Relaxed structures: GeO2

Films of GeO2 with (101) faces were cut to different thicknesses. Each has the bulk's composition, and bare surfaces. The in-plane lattice was held at the bulk's, and all atoms relaxed.

The (101) surface of GeO2 (P41212), 4.1 Å film, relaxed in HSE06 (our DFT code):
12
Lattice="8.839 0 0 0 5.0933 0 0 0 16.399" pbc="T T F"
O 8.21 1.273 6.953
O 3.791 3.82 6.953
O 5.488 0.798 8.2
Ge 0.588 0.875 8.2
O 2.094 1.749 8.2
Ge 6.994 1.671 8.2
O 6.513 3.345 8.2
Ge 2.574 3.422 8.2
Ge 5.007 4.218 8.2
O 1.068 4.295 8.2
O 8.21 1.273 9.446
O 3.791 3.82 9.446

The (101) surface of GeO2 (P41212), 4.1 Å film, relaxed in PBEsol (our DFT code):
12
Lattice="8.7475 0 0 0 4.9828 0 0 0 16.399" pbc="T T F"
O 8.125 1.246 6.932
O 3.751 3.737 6.932
Ge 0.572 0.785 8.2
O 5.356 0.924 8.2
O 2.147 1.567 8.199
Ge 6.931 1.707 8.2
Ge 2.558 3.276 8.2
O 6.521 3.416 8.199
O 0.982 4.058 8.2
Ge 4.945 4.198 8.2
O 8.125 1.246 9.467
O 3.751 3.737 9.467

The (101) surface of GeO2 (P41212), 4.1 Å film, relaxed in r2SCAN (our DFT code):
12
Lattice="8.6845 0 0 0 4.9829 0 0 0 16.399" pbc="T T F"
O 8.067 1.246 6.943
O 3.724 3.737 6.943
Ge 0.568 0.773 8.2
O 5.324 0.922 8.2
O 2.125 1.57 8.2
Ge 6.881 1.718 8.2
Ge 2.539 3.265 8.2
O 6.467 3.413 8.2
O 0.982 4.061 8.2
Ge 4.91 4.209 8.2
O 8.067 1.246 9.456
O 3.724 3.737 9.456

The (101) surface of GeO2 (P41212), 4.1 Å film, relaxed in LDA (CP2K):
12
Lattice="8.512 0 0 0 4.8496 0 0 0 16.399" pbc="T T F"
O 7.906 1.212 6.955
O 3.65 3.637 6.955
Ge 0.548 0.71 8.2
O 5.187 0.973 8.2
O 2.114 1.452 8.2
Ge 6.753 1.715 8.2
Ge 2.497 3.135 8.2
O 6.37 3.397 8.2
O 0.931 3.877 8.2
Ge 4.804 4.139 8.2
O 7.906 1.212 9.444
O 3.65 3.637 9.444

The (101) surface of GeO2 (P41212), 8.2 Å film, relaxed in HSE06 (our DFT code):
24
Lattice="8.839 0 0 0 5.0933 0 0 0 20.4944" pbc="T T F"
O 7.645 1.441 7.449
O 3.225 3.653 7.449
O 5.018 0.759 8.143
O 0.599 4.334 8.143
Ge 0.132 0.877 8.421
Ge 4.551 4.216 8.421
O 1.616 1.739 8.654
O 6.035 3.354 8.654
Ge 6.4 1.643 8.768
Ge 1.98 3.45 8.768
O 7.845 1.094 9.844
O 3.425 3.999 9.844
O 5.708 1.452 10.651
O 1.288 3.641 10.651
Ge 7.152 0.903 11.726
Ge 2.733 4.19 11.726
O 3.097 0.808 11.84
O 7.517 4.286 11.84
Ge 4.582 1.67 12.074
Ge 0.162 3.424 12.074
O 8.534 1.788 12.351
O 4.115 3.306 12.351
O 5.908 1.106 13.045
O 1.488 3.987 13.045

The (101) surface of GeO2 (P41212), 8.2 Å film, relaxed in PBEsol (our DFT code):
24
Lattice="8.7475 0 0 0 4.9828 0 0 0 20.4944" pbc="T T F"
O 7.584 1.41 7.43
O 3.21 3.573 7.43
O 4.913 0.877 8.098
O 0.539 4.105 8.098
Ge 0.143 0.785 8.414
Ge 4.516 4.198 8.414
O 1.687 1.57 8.666
O 6.061 3.413 8.666
Ge 6.353 1.67 8.769
Ge 1.979 3.313 8.769
O 7.788 1.078 9.859
O 3.414 3.905 9.859
O 5.624 1.414 10.635
O 1.251 3.569 10.635
Ge 7.059 0.821 11.725
Ge 2.685 4.161 11.725
O 2.978 0.921 11.828
O 7.351 4.062 11.828
Ge 4.522 1.706 12.081
Ge 0.148 3.276 12.081
O 8.499 1.614 12.396
O 4.125 3.369 12.396
O 5.828 1.082 13.065
O 1.454 3.901 13.065

The (101) surface of GeO2 (P41212), 8.2 Å film, relaxed in r2SCAN (our DFT code):
24
Lattice="8.6845 0 0 0 4.9829 0 0 0 20.4944" pbc="T T F"
O 7.538 1.417 7.445
O 3.196 3.566 7.445
O 4.889 0.872 8.118
O 0.546 4.11 8.118
Ge 0.147 0.779 8.419
Ge 4.489 4.203 8.419
O 1.673 1.576 8.681
O 6.015 3.407 8.681
Ge 6.313 1.677 8.776
Ge 1.971 3.306 8.776
O 7.732 1.058 9.855
O 3.39 3.924 9.855
O 5.583 1.433 10.639
O 1.241 3.55 10.639
Ge 7.003 0.814 11.719
Ge 2.66 4.169 11.719
O 2.958 0.916 11.814
O 7.3 4.067 11.814
Ge 4.484 1.712 12.075
Ge 0.142 3.271 12.075
O 8.427 1.619 12.376
O 4.085 3.364 12.376
O 5.777 1.074 13.049
O 1.435 3.909 13.049

The (101) surface of GeO2 (P41212), 8.2 Å film, relaxed in LDA (CP2K):
24
Lattice="8.512 0 0 0 4.8496 0 0 0 20.4944" pbc="T T F"
O 7.416 1.38 7.463
O 3.16 3.47 7.463
O 4.778 0.923 8.131
O 0.522 3.927 8.131
Ge 0.157 0.715 8.432
Ge 4.413 4.135 8.432
O 1.687 1.462 8.7
O 5.943 3.387 8.7
Ge 6.215 1.672 8.778
Ge 1.959 3.177 8.778
O 7.589 1.035 9.855
O 3.333 3.815 9.855
O 5.462 1.39 10.639
O 1.206 3.459 10.639
Ge 6.836 0.752 11.717
Ge 2.58 4.097 11.717
O 2.852 0.962 11.794
O 7.108 3.887 11.794
Ge 4.382 1.71 12.063
Ge 0.126 3.139 12.063
O 8.273 1.502 12.363
O 4.017 3.347 12.363
O 5.635 1.045 13.031
O 1.379 3.804 13.031

The (101) surface of GeO2 (P41212), 12.3 Å film, relaxed in HSE06 (our DFT code):
36
Lattice="8.839 0 0 0 5.0933 0 0 0 24.5898" pbc="T T F"
O 6.991 1.354 7.772
O 2.574 3.737 7.77
O 4.375 0.786 8.599
O 8.796 4.308 8.6
Ge 8.357 0.877 8.738
Ge 3.938 4.217 8.738
O 1.012 1.732 8.927
O 5.432 3.362 8.929
Ge 5.796 1.665 9.131
Ge 1.377 3.429 9.128
O 7.286 1.24 10.16
O 2.864 3.858 10.158
O 5.181 1.478 11.127
O 0.762 3.611 11.128
O 2.61 0.786 11.94
O 7.032 4.307 11.936
Ge 6.686 0.922 11.989
Ge 2.267 4.169 11.988
Ge 3.998 1.622 12.601
O 3.655 3.332 12.65
Ge 8.418 3.469 12.601
O 8.072 1.76 12.654
O 5.503 1.065 13.462
O 1.084 4.025 13.462
O 3.401 1.312 14.432
O 7.818 3.787 14.43
Ge 4.888 0.882 15.461
Ge 0.469 4.211 15.459
O 0.833 0.816 15.66
O 5.253 4.279 15.663
Ge 2.327 1.671 15.852
Ge 6.747 3.424 15.851
O 6.308 1.762 15.99
O 1.89 3.333 15.991
O 3.691 1.19 16.819
O 8.113 3.901 16.818

The (101) surface of GeO2 (P41212), 12.3 Å film, relaxed in PBEsol (our DFT code):
36
Lattice="8.7475 0 0 0 4.9828 0 0 0 24.5898" pbc="T T F"
O 6.914 1.299 7.764
O 2.54 3.684 7.763
O 4.261 0.916 8.59
O 8.635 4.068 8.591
Ge 8.279 0.781 8.734
Ge 3.905 4.203 8.733
O 1.091 1.555 8.918
O 5.464 3.429 8.919
Ge 5.753 1.701 9.147
Ge 1.38 3.282 9.146
O 7.265 1.269 10.182
O 2.89 3.716 10.181
O 5.129 1.464 11.118
O 0.756 3.517 11.119
O 2.527 0.874 11.875
O 6.902 4.108 11.873
Ge 6.627 0.858 11.981
Ge 2.253 4.123 11.981
Ge 3.947 1.632 12.609
Ge 8.321 3.35 12.609
O 8.046 1.616 12.717
O 3.673 3.366 12.715
O 5.445 1.025 13.47
O 1.071 3.955 13.471
O 3.31 1.224 14.409
O 7.683 3.76 14.408
Ge 4.82 0.79 15.444
Ge 0.447 4.193 15.442
O 0.736 0.937 15.671
O 5.109 4.046 15.672
Ge 2.295 1.711 15.857
Ge 6.669 3.272 15.856
O 6.313 1.576 15.998
O 1.939 3.407 16
O 3.66 1.192 16.827
O 8.034 3.791 16.826

The (101) surface of GeO2 (P41212), 12.3 Å film, relaxed in r2SCAN (our DFT code):
36
Lattice="8.6845 0 0 0 4.9829 0 0 0 24.5898" pbc="T T F"
O 6.889 1.316 7.78
O 2.546 3.666 7.78
O 4.255 0.909 8.604
O 8.598 4.074 8.605
Ge 8.236 0.774 8.743
Ge 3.893 4.208 8.743
O 1.092 1.56 8.944
O 5.434 3.423 8.944
Ge 5.728 1.707 9.154
Ge 1.386 3.276 9.154
O 7.215 1.231 10.183
O 2.872 3.754 10.183
O 5.095 1.477 11.125
O 0.753 3.506 11.126
O 2.513 0.875 11.889
O 6.855 4.108 11.889
Ge 6.576 0.849 11.981
Ge 2.234 4.134 11.981
Ge 3.922 1.643 12.608
Ge 8.264 3.34 12.609
O 7.985 1.617 12.701
O 3.642 3.366 12.701
O 5.403 1.015 13.463
O 1.061 3.969 13.465
O 3.283 1.262 14.407
O 7.625 3.722 14.407
Ge 4.769 0.784 15.436
Ge 0.427 4.198 15.436
O 0.722 0.931 15.645
O 5.064 4.051 15.645
Ge 2.262 1.717 15.847
Ge 6.604 3.266 15.847
O 6.242 1.582 15.984
O 1.9 3.4 15.985
O 3.609 1.174 16.81
O 7.951 3.808 16.81

The (101) surface of GeO2 (P41212), 12.3 Å film, relaxed in LDA (CP2K):
36
Lattice="8.512 0 0 0 4.8496 0 0 0 24.5898" pbc="T T F"
O 6.781 1.281 7.822
O 2.526 3.569 7.822
O 4.163 0.965 8.637
O 8.419 3.885 8.637
Ge 8.091 0.704 8.775
Ge 3.835 4.146 8.775
O 1.125 1.439 8.976
O 5.382 3.411 8.977
Ge 5.649 1.709 9.178
Ge 1.393 3.141 9.177
O 7.101 1.201 10.204
O 2.844 3.648 10.204
O 5.005 1.45 11.138
O 0.749 3.399 11.138
O 2.439 0.916 11.873
O 6.695 3.933 11.873
Ge 6.446 0.788 11.985
Ge 2.19 4.061 11.984
Ge 3.843 1.636 12.606
Ge 8.099 3.213 12.605
O 7.85 1.508 12.717
O 3.594 3.341 12.717
O 5.284 0.974 13.452
O 1.028 3.875 13.452
O 3.189 1.224 14.386
O 7.444 3.626 14.386
Ge 4.64 0.716 15.412
Ge 0.384 4.133 15.412
O 0.651 0.986 15.613
O 4.908 3.864 15.614
Ge 2.198 1.721 15.814
Ge 6.454 3.129 15.815
O 6.126 1.46 15.953
O 1.871 3.39 15.952
O 3.507 1.144 16.768
O 7.764 3.706 16.768
